Relaxed structures: BaTaRhO6

The amount of Cl in BaTaRhO6 was varied, by putting it in place of one O atom in cells of 27 and 9 atoms. In each cell the atoms and the lattice relaxed.

BaTaRhO6 (P312), spin-polarized, relaxed in r2SCAN:
{"group": "P312", "cell": {"a": 5.275, "c": 5.747}, "sites": [["Ba", "1a", 0, 0, 0], ["O", "6l", 0.0039, 0.3871, 0.3087], ["Rh", "1d", "1/3", "2/3", 0.5], ["Ta", "1f", "2/3", "1/3", 0.5]]}

BaTaRhO6 (P312), spin-polarized, relaxed in r2SCAN+rVV10:
{"group": "P312", "cell": {"a": 5.262, "c": 5.698}, "sites": [["Ba", "1a", 0, 0, 0], ["O", "6l", 0.0041, 0.3873, 0.3068], ["Rh", "1d", "1/3", "2/3", 0.5], ["Ta", "1f", "2/3", "1/3", 0.5]]}

BaTaRhO6 (P312), spin-polarized, relaxed in HISS:
{"group": "P312", "cell": {"a": 5.238, "c": 5.727}, "sites": [["Ba", "1a", 0, 0, 0], ["O", "6l", 0.0065, 0.3917, 0.3102], ["Rh", "1d", "1/3", "2/3", 0.5], ["Ta", "1f", "2/3", "1/3", 0.5]]}

BaTaRhO6 (P312), spin-polarized, relaxed in HSE06:
{"group": "P312", "cell": {"a": 5.258, "c": 5.746}, "sites": [["Ba", "1a", 0, 0, 0], ["O", "6l", 0.0055, 0.3909, 0.3089], ["Rh", "1d", "1/3", "2/3", 0.5], ["Ta", "1f", "2/3", "1/3", 0.5]]}

Cl substituting for O in BaTaRhO6 (P312), 5.56% Cl, spin-polarized, relaxed in r2SCAN:
27
Lattice="5.2517 0.1946 5.735 -2.719 4.7494 5.9762 -2.7754 -4.4567 5.7179" pbc="T T T"
O -1.731 -2.758 3.898
O -1.656 2.824 3.872
O 3.289 0.054 4.038
Ba 0.003 0.083 5.784
Ba -2.343 4.35 5.807
O 1.473 -2.525 7.544
O -3.419 0.328 7.599
O -1.166 2.09 7.604
O -1.098 -1.396 7.688
O 1.83 0.238 7.693
O 1.414 3.103 7.775
Ta -2.777 1.82 8.623
Rh 2.502 -1.309 8.668
Rh -2.713 -1.199 8.691
Ta -0.123 -2.8 8.801
Rh -0.143 3.377 8.844
Ta 2.378 1.691 8.921
O -1.731 -2.572 9.831
O 0.931 -1.485 9.811
O 3.231 0.228 9.797
O -2.313 0.24 9.898
O -1.71 3.063 9.899
O 0.866 1.944 9.984
Ba -0.304 0.311 11.708
Cl 1.453 -2.431 12.78
O -3.456 0.46 13.524
O 1.439 3.353 13.473

Cl substituting for O in BaTaRhO6 (P312), 5.56% Cl, spin-polarized, relaxed in PBEsol:
27
Lattice="5.2258 0.1855 5.659 -2.726 4.7263 5.909 -2.7683 -4.4279 5.6543" pbc="T T T"
O -1.635 2.794 3.819
O -1.727 -2.761 3.895
O 3.321 0.054 3.998
Ba -0.066 0.102 5.705
Ba -2.34 4.286 5.755
O 1.471 -2.538 7.455
O 1.787 0.249 7.533
O -3.374 0.303 7.522
O -1.194 2.109 7.529
O -1.09 -1.362 7.62
O 1.419 3.106 7.631
Rh 2.486 -1.294 8.543
Rh -2.714 -1.216 8.582
Ta -2.794 1.817 8.628
Ta -0.096 -2.792 8.739
Ta 2.315 1.696 8.728
Rh -0.174 3.361 8.729
O 3.195 0.223 9.631
O -1.759 -2.595 9.698
O 0.901 -1.425 9.699
O -2.303 0.214 9.821
O 0.819 1.945 9.833
O -1.741 3.054 9.836
Ba -0.29 0.339 11.578
Cl 1.469 -2.424 12.608
O 1.386 3.302 13.308
O -3.489 0.471 13.374

Cl substituting for O in BaTaRhO6 (P312), 5.56% Cl, spin-polarized, relaxed in r2SCAN+rVV10:
27
Lattice="5.2395 0.1923 5.6922 -2.704 4.7308 5.9224 -2.7632 -4.4477 5.6715" pbc="T T T"
O -1.645 2.814 3.831
O -1.727 -2.755 3.875
O 3.286 0.054 4.031
Ba 0 0.084 5.738
Ba -2.314 4.326 5.758
O 1.475 -2.527 7.479
O -3.395 0.317 7.515
O -1.148 2.077 7.533
O -1.081 -1.393 7.623
O 1.831 0.231 7.612
O 1.418 3.093 7.704
Rh 2.501 -1.309 8.598
Rh -2.699 -1.205 8.612
Ta -2.76 1.805 8.551
Ta -0.112 -2.799 8.744
Ta 2.376 1.679 8.839
Rh -0.135 3.362 8.777
O 0.93 -1.468 9.742
O 3.233 0.221 9.72
O -1.725 -2.565 9.764
O -2.311 0.23 9.828
O -1.7 3.041 9.832
O 0.87 1.933 9.91
Ba -0.305 0.306 11.608
Cl 1.461 -2.429 12.655
O -3.435 0.455 13.411
O 1.446 3.335 13.352

Cl substituting for O in BaTaRhO6 (P312), 16.7% Cl, spin-polarized, relaxed in r2SCAN:
9
Lattice="5.4641 -0.0382 -0.2268 -2.7633 4.6513 0.3412 -0.2452 0.2873 5.9315" pbc="T T T"
Cl -1.094 1.86 1.543
O 1.874 0.251 1.882
O 1.568 3.173 2.093
Rh -0.131 3.365 3.127
Ta 2.377 1.721 3.153
O -1.755 2.94 4.168
O 0.909 1.932 4.278
O 0.444 4.802 4.364
Ba 2.622 4.495 5.848

Cl substituting for O in BaTaRhO6 (P312), 16.7% Cl, spin-polarized, relaxed in PBEsol:
9
Lattice="5.4493 -0.0412 -0.2397 -2.7594 4.6129 0.3438 -0.2616 0.2833 5.8632" pbc="T T T"
Cl -1.096 1.832 1.546
O 1.862 0.251 1.825
O 1.549 3.166 2.051
Ta 2.351 1.693 3.101
Rh -0.133 3.32 3.096
O -1.772 2.945 4.107
O 0.884 1.907 4.24
O 0.442 4.757 4.326
Ba 2.607 4.446 5.784

Cl substituting for O in BaTaRhO6 (P312), 16.7% Cl, spin-polarized, relaxed in r2SCAN+rVV10:
9
Lattice="5.4434 -0.0448 -0.2262 -2.7585 4.6433 0.3417 -0.2465 0.2909 5.8703" pbc="T T T"
Cl -1.086 1.846 1.521
O 1.86 0.252 1.847
O 1.563 3.178 2.067
Ta 2.363 1.714 3.118
Rh -0.135 3.359 3.096
O -1.75 2.936 4.136
O 0.898 1.937 4.245
O 0.424 4.794 4.342
Ba 2.611 4.476 5.783

Cl substituting for O in BaTaRhO6 (P312), 16.7% Cl, spin-polarized, relaxed in HISS:
9
Lattice="5.4325 -0.0261 -0.2139 -2.7368 4.6247 0.3347 -0.2299 0.2863 5.9151" pbc="T T T"
Cl -1.08 1.872 1.545
O 1.883 0.243 1.9
O 1.554 3.153 2.103
Ta 2.385 1.72 3.145
Rh -0.115 3.355 3.125
O -1.726 2.918 4.149
O 0.912 1.923 4.242
O 0.459 4.768 4.342
Ba 2.625 4.499 5.842

Cl substituting for O in BaTaRhO6 (P312), 16.7% Cl, spin-polarized, relaxed in HSE06:
9
Lattice="5.4509 -0.0264 -0.2185 -2.7463 4.6383 0.3378 -0.2345 0.2867 5.945" pbc="T T T"
Cl -1.086 1.877 1.552
O 1.886 0.246 1.903
O 1.561 3.158 2.103
Rh -0.118 3.364 3.136
Ta 2.386 1.726 3.166
O -1.738 2.93 4.173
O 0.915 1.925 4.277
O 0.468 4.786 4.359
Ba 2.625 4.507 5.869
